Relaxed structures: Ti2SeS

Biaxial strain was applied to Ti2SeS in the (010) plane. Positive strain is tensile. Indices refer to the conventional cell of the ordered crystal (Pmm2). On the hexagonal axes of the simpler crystal in which S and Se aren't told apart, (010) is of the type {11-20}. The atoms and the rest of the lattice relaxed, so that the only stress is the imposed one.

Ti2SeS (Pmm2), relaxed in LDA (VASP):
{"group": "Pmm2", "cell": {"a": 3.245, "b": 3.272, "c": 5.68}, "sites": [["S", "1d", 0.5, 0.5, 0.5004], ["Se", "1c", 0.5, 0, 0.999], ["Ti", "1a", 0, 0, 0.6537], ["Ti", "1b", 0, 0.5, 0.1802]]}

Ti2SeS (Pmm2), +1.2% biaxial strain in the (010) plane, relaxed in LDA (VASP):
{"group": "Pmm2", "cell": {"a": 3.243, "b": 3.284, "c": 5.748}, "sites": [["S", "1d", 0.5, 0.5, 0.5006], ["Se", "1b", 0, 0.5, 0.0017], ["Ti", "1a", 0, 0, 0.3456], ["Ti", "1c", 0.5, 0, 0.8187]]}

Ti2SeS (Pmm2), +2.4% biaxial strain in the (010) plane, relaxed in LDA (VASP):
{"group": "Pmm2", "cell": {"a": 3.219, "b": 3.322, "c": 5.817}, "sites": [["S", "1d", 0.5, 0.5, 0.5013], ["Se", "1b", 0, 0.5, 0.0022], ["Ti", "1a", 0, 0, 0.3453], ["Ti", "1c", 0.5, 0, 0.8178]]}

Ti2SeS (Pmm2), +3.6% biaxial strain in the (010) plane, relaxed in LDA (VASP):
{"group": "Pmm2", "cell": {"a": 3.198, "b": 3.361, "c": 5.885}, "sites": [["S", "1d", 0.5, 0.5, 0.502], ["Se", "1b", 0, 0.5, 0.0025], ["Ti", "1a", 0, 0, 0.3453], ["Ti", "1c", 0.5, 0, 0.8169]]}

Ti2SeS (Pmm2), +3.6% biaxial strain in the (010) plane, other dimensions held, relaxed in LDA (VASP):
{"group": "Pmm2", "cell": {"a": 3.272, "b": 3.361, "c": 5.885}, "sites": [["S", "1d", 0.5, 0.5, 0.5012], ["Se", "1b", 0, 0.5, 0.0016], ["Ti", "1a", 0, 0, 0.3462], ["Ti", "1c", 0.5, 0, 0.8177]]}
